MgSc4PdCu2 (R-3m)

The starting structure is a calculated one from the Alexandria database (agm004798314).

Method
The geometry is from r2SCAN (our DFT code, 500 eV cutoff) under symmetry constraints. Single-point runs followed with the hybrid HSE06 (our DFT code). Values from PBEsol (our DFT code) and the machine-learned potential PET-OMAD-S follow a separate relaxation.

Computing times, on virtual CPUs of a shared AMD EPYC server
Method | k-points | One run
r2SCAN (our DFT code) | 10×10×10 | 95 s on 1 CPU
r2SCAN (VASP) | 10×10×10 | not given
PBEsol (our DFT code) | 10×10×10 | 69 s on 1 CPU
r2SCAN+D3(BJ) (our DFT code) | 10×10×10 | 1.8 min on 1 CPU
HSE06 (our DFT code) | 10×10×10 | 61 s on 16 CPUs
HSE12s (our DFT code) | 10×10×10 | 56 s on 16 CPUs
PET-OMAD-S | n/a | under 1 s on 1 CPU
One run is the wall time to compute the 8-atom cell from scratch, at fixed geometry with those k-points, plus any analysis of its bands, orbitals and charges, which differs between methods.

HSE06 tends to make a metal's bands too wide and its moments too large, so a GGA is often nearer to measurement. The density of states is a broadened average over interpolated bands, and can be 20% or more from the value at the Fermi level itself.

Structure
Trigonal, R-3m (No. 166, hexagonal axes), with a = 4.705 Å, c = 23.235 Å
Mg 3a (0, 0, 0)
Sc 6c (0, 0, 0.1303), 6c (0, 0, 0.3826)
Cu 6c (0, 0, 0.2603)
Pd 3b (0, 0, 1/2)

Properties
Property | r2SCAN | HSE06 | PBEsol | PET-OMAD-S
Formation energy (eV/atom) | −0.360 | n/a | −0.337 | −0.349
Volume per atom (Å³) | 18.56 | n/a | 18.06 | 18.04
Bulk modulus (GPa) | n/a | n/a | 86 | 82
Density of states at E_F (states/eV per atom) | 0.71 | 0.56 | 0.79 | n/a
Shear modulus (GPa) | n/a | n/a | 33 | 32
Debye temperature from elasticity (K) | n/a | n/a | 324 | 319
Highest phonon at Γ (cm⁻¹) | n/a | n/a | 298 | 301

It has no band gap in r2SCAN. It has none in HSE06 or HSE12s either.

Stability
At 0 K, PBEsol finds no imaginary vibration at the zone centre.